Ba2BiNbO6 (Amm2)

The starting structure is that of BaTiO3 (Amm2), with Ti replaced by equal parts of Bi and Nb in one ordered arrangement.

Structure relaxed by PBE in the program VASP. Also run on that structure: the hybrid HSE06@PBE (GPAW). Relaxed separately: the machine-learned potential MACE-MPA-0.

Computing times, on virtual CPUs of a shared server
Method | k-points | One run
PBE (VASP) | 4×7×7 | not given
HSE06@PBE (GPAW) | 2×4×4 | 4.6 min on 4 CPUs
MACE-MPA-0 | n/a | under 1 s on 1 CPU
One run is the wall time to compute the 10-atom cell from scratch, at fixed geometry with those k-points, plus any analysis of its bands, orbitals and charges, which differs between methods.

A machine-learned potential finds that this structure, once disturbed, distorts and gains at least 21 meV per atom. Spin-orbit coupling is left out of the properties listed below, though the crystal holds Bi.

Property | PBE | HSE06@PBE | MACE-MPA-0
Band gap (eV) | 0.91 | 1.77 | n/a
Formation energy (eV/atom) | −2.410 | n/a | −2.520
Volume per atom (Å³) | 17.58 | n/a | 17.29

In PBE the gap is indirect; the valence edge is mainly O p and Bi s; the conduction edge is mainly Nb d.

At 0 K, MACE-MPA-0 finds it unstable against strain.

The crystal is orthorhombic (Amm2). Its primitive cell in fractional coordinates:
a, b, c = 8.348, 4.59, 4.59 Å; α, β, γ = 88.56°, 90°, 90°
O 0 0.0023 0.4783
O 0 0.4783 0.0023
O 0.7136 0.4475 0.4475
O 0.5 0.9515 0.4969
O 0.5 0.4969 0.9515
O 0.2864 0.4475 0.4475
Nb 0.5 0.549 0.549
Ba 0.7607 0.0409 0.0409
Ba 0.2393 0.0409 0.0409
Bi 0 0.5051 0.5051

Nb has 4 O at 1.86 to 1.90 Å; Bi has 6 O at 2.28 to 2.42 Å.